Relaxed structures: GeSb2Se4

In a sheet of GeSb2Se4, one Se atom in 16 (site 4 of 4) was replaced by As, Te or I. All runs used one cell of 28 atoms, in which the atoms and the in-plane lattice relaxed.

As substituting for Se (site 4 of 4) in a sheet of GeSb2Se4, 1 in 16, spin-polarized, relaxed in rev-vdW-DF2 (VASP):
28
Lattice="7.9347 0 0 -3.9674 6.8717 0 0 0 23.4133" pbc="T T F"
Se 0 0 6.446
Se 3.967 0 6.412
Se -1.984 3.436 6.412
Se 1.984 3.436 6.412
Ge 0 2.305 7.729
Ge 3.967 2.291 7.696
Ge -1.971 5.719 7.729
Ge 1.971 5.719 7.729
Se 1.986 1.146 9.883
Se 5.949 1.146 9.883
Se 0 4.581 9.882
Se 3.967 4.579 9.883
Sb 0 0 11.458
Sb 3.967 0.007 11.583
Sb 1.99 3.432 11.583
Sb 5.945 3.432 11.583
Se 3.967 2.291 13.312
Se 0 2.283 13.431
Se -1.99 5.73 13.431
Se 1.99 5.73 13.431
Sb 0 4.581 15.318
Sb 1.94 1.12 15.479
Sb 5.995 1.12 15.479
Sb 3.967 4.632 15.479
As 0 0 17.05
Se -1.958 3.451 16.992
Se 1.958 3.451 16.992
Se 0 6.842 16.992

As substituting for Se (site 4 of 4) in a sheet of GeSb2Se4, 1 in 16, spin-polarized, relaxed in r2SCAN+rVV10 (VASP):
28
Lattice="7.8864 0 0 -3.9432 6.8298 0 0 0 23.4133" pbc="T T F"
Se 3.943 0.001 6.423
Se -1.972 3.415 6.423
Se 1.972 3.415 6.423
Se 0 0 6.458
Ge 0 2.291 7.723
Ge 3.943 2.277 7.68
Ge -1.959 5.685 7.723
Ge 1.959 5.685 7.723
Se 1.973 1.139 9.901
Se 5.913 1.139 9.901
Se 0 4.553 9.897
Se 3.943 4.551 9.901
Sb 0 0 11.423
Sb 3.943 0.001 11.594
Sb 1.973 3.414 11.594
Sb 5.914 3.414 11.594
Se 3.943 2.277 13.289
Se 0 2.273 13.432
Se -1.975 5.693 13.432
Se 1.975 5.693 13.432
Sb 0 4.553 15.276
Sb 1.932 1.115 15.496
Sb 5.955 1.115 15.496
Sb 3.943 4.599 15.496
As 0 0 17.033
Se -1.945 3.431 16.976
Se 1.945 3.431 16.976
Se 0 6.799 16.976

Te substituting for Se (site 4 of 4) in a sheet of GeSb2Se4, 1 in 16, relaxed in rev-vdW-DF2 (VASP):
28
Lattice="8.0067 0 0 -4.0034 6.934 0 0 0 23.4133" pbc="T T F"
Se 4.003 0.004 6.448
Se 2.005 3.465 6.448
Se 6.002 3.465 6.448
Se 0 0 6.452
Ge 0 2.312 7.725
Ge 4.003 2.311 7.725
Ge -2.001 5.778 7.725
Ge 2.001 5.778 7.725
Se 2.001 1.155 9.927
Se 6.006 1.155 9.927
Se 0 4.623 9.936
Se 4.003 4.624 9.927
Sb 0 0 11.508
Sb -1.998 3.469 11.544
Sb 1.998 3.469 11.544
Sb 0 6.93 11.544
Se 0 2.314 13.436
Se 4.003 2.311 13.436
Se -2 5.777 13.436
Se 2 5.777 13.436
Sb 0 4.623 15.299
Sb 2.021 1.167 15.37
Sb 5.985 1.167 15.37
Sb 4.003 4.6 15.37
Se 4.003 0.006 16.924
Se 2.007 3.464 16.924
Se 6 3.464 16.924
Te 0 0 17.217

Te substituting for Se (site 4 of 4) in a sheet of GeSb2Se4, 1 in 16, relaxed in r2SCAN+rVV10 (VASP):
28
Lattice="7.9649 0 0 -3.9824 6.8978 0 0 0 23.4133" pbc="T T F"
Se 0 0 6.445
Se 3.982 0.005 6.45
Se 1.995 3.447 6.45
Se 5.97 3.447 6.45
Ge 0 2.296 7.703
Ge 3.982 2.299 7.702
Ge -1.994 5.75 7.703
Ge 1.994 5.75 7.703
Se 1.991 1.15 9.953
Se 5.974 1.15 9.953
Se 0 4.599 9.979
Se 3.982 4.598 9.953
Sb 0 0 11.472
Sb -1.985 3.453 11.567
Sb 1.985 3.453 11.567
Sb 0 6.89 11.567
Se 0 2.308 13.436
Se -1.984 5.744 13.436
Se 1.984 5.744 13.436
Se 3.982 2.299 13.458
Sb 0 4.599 15.238
Sb 2.016 1.164 15.386
Sb 5.949 1.164 15.386
Sb 3.982 4.57 15.386
Se 3.982 0.01 16.897
Se 2 3.444 16.897
Se 5.965 3.444 16.897
Te 0 0 17.221

I substituting for Se (site 4 of 4) in a sheet of GeSb2Se4, 1 in 16, spin-polarized, relaxed in rev-vdW-DF2 (VASP):
28
Lattice="7.9907 0 0 -3.9953 6.9201 0 0 0 23.4133" pbc="T T F"
Se 0 0 6.398
Se -1.995 3.462 6.443
Se 1.995 3.462 6.443
Se 0 6.917 6.443
Ge 0 2.287 7.703
Ge 3.995 2.307 7.712
Ge -2.015 5.777 7.703
Ge 2.015 5.777 7.703
Se 1.979 1.143 9.88
Se 6.012 1.143 9.88
Se 0 4.613 9.911
Se 3.995 4.635 9.88
Sb 0 0 11.507
Sb 3.995 0.015 11.482
Sb 2.011 3.453 11.482
Sb 5.98 3.453 11.482
Se 0 2.319 13.388
Se -1.987 5.76 13.388
Se 1.987 5.76 13.388
Se 3.995 2.307 13.705
Sb 0 4.613 15.277
Sb 2.016 1.164 15.38
Sb 5.975 1.164 15.38
Sb 3.995 4.592 15.38
Se -1.997 3.46 16.903
Se 1.997 3.46 16.903
Se 0 6.919 16.903
I 0 0 17.647

I substituting for Se (site 4 of 4) in a sheet of GeSb2Se4, 1 in 16, spin-polarized, relaxed in r2SCAN+rVV10 (VASP):
28
Lattice="7.8408 0 0 -3.9204 6.7903 0 0 0 23.4133" pbc="T T F"
Se 0 0 6.258
Se 3.92 0.003 6.26
Se 1.963 3.394 6.26
Se 5.878 3.394 6.26
Ge 0 2.255 7.545
Ge 3.92 2.263 7.514
Ge -1.968 5.663 7.545
Ge 1.968 5.663 7.545
Se 1.961 1.132 9.737
Se 5.879 1.132 9.737
Se 3.92 4.525 9.737
Se 0 4.527 9.996
Sb 0 0 11.181
Sb 3.92 0.085 11.487
Sb 2.034 3.353 11.487
Sb 5.807 3.353 11.487
Se 0 2.262 13.329
Se -1.961 5.659 13.329
Se 1.961 5.659 13.329
Se 3.92 2.263 14.143
Sb 0 4.527 14.868
Sb 1.993 1.151 15.757
Sb 5.848 1.151 15.757
Sb 3.92 4.489 15.757
Se -1.908 3.426 17.101
Se 1.908 3.426 17.101
Se 0 6.73 17.101
I 0 0 18.085
